Crystal record: PdAg2Sn (P-3m1)

This crystal was built from PdAg2In (P-3m1; itself made from Ag by substitution) by replacing In by Sn.

How was it computed?
Structure relaxed by PBEsol in our DFT code. Relaxed separately: the machine-learned potential PET-OMAD-S.

Computing times, on virtual CPUs of a shared Intel Xeon (Granite Rapids) server
Method | k-points | One run
PBEsol (our DFT code) | 15×15×4 | 41 s on 1 CPU
r2SCAN (our DFT code) | 15×15×4 | 43 s on 1 CPU
PET-OMAD-S | n/a | under 1 s on 1 CPU
One run is the wall time to compute the 4-atom cell from scratch, at fixed geometry with those k-points, plus any analysis of its bands, orbitals and charges, which differs between methods.

The plasma energy is the unscreened one, from the bands' slopes on the Fermi surface, which was sampled on a fine grid of its own, and not on the k-mesh. It is not the plasmon's energy, which is shifted by transitions between bands. Among metals that have been measured, Drude fits to optical data mostly come within 10% of such values for simple and noble metals. They are up to about 40% lower for transition metals and their compounds, and lower still for strongly correlated ones. The mean over directions is a root mean square. The resistivity is only the part that phonons cause in a perfect, ordered crystal, by the Boltzmann equation with harmonic phonons and no thermal expansion. In tests, half of 39 compounds measured 1.2 to 2 times PBEsol's, in part from their defects. A third measured more, carbides often several times as much, and a few somewhat less. The mean over directions is the inverse of the mean conductivity, and is near a polycrystal's value.

Where are the atoms?
{"space_group": "P-3m1 (No. 164)", "abc_angstrom": [3.018, 3.018, 9.166], "angles": [90, 90, 120], "sites": [["Pd", "1b", 0, 0, 0.5], ["Ag", "2d", 0.3333, 0.6667, 0.2655], ["Sn", "1a", 0, 0, 0]]}

What does the calculation predict?
Property | PBEsol | PET-OMAD-S
Formation energy (eV/atom) | 0.066 | 0.089
Volume per atom (Å³) | 18.08 | 18.05
Resistivity from phonons at 300 K (mean over directions), in μΩ cm | 8.12 | n/a
Drude plasma energy (mean over directions), in eV | 7.11 | n/a

It has no band gap in PBEsol. Local-orbital PBE in the program SIESTA disagrees on the volume per atom, giving 19.36 Å³.

What is known of its stability?
At 0 K, PBEsol finds no imaginary vibration in a supercell of 72 atoms. In PBEsol it is unstable against its elements.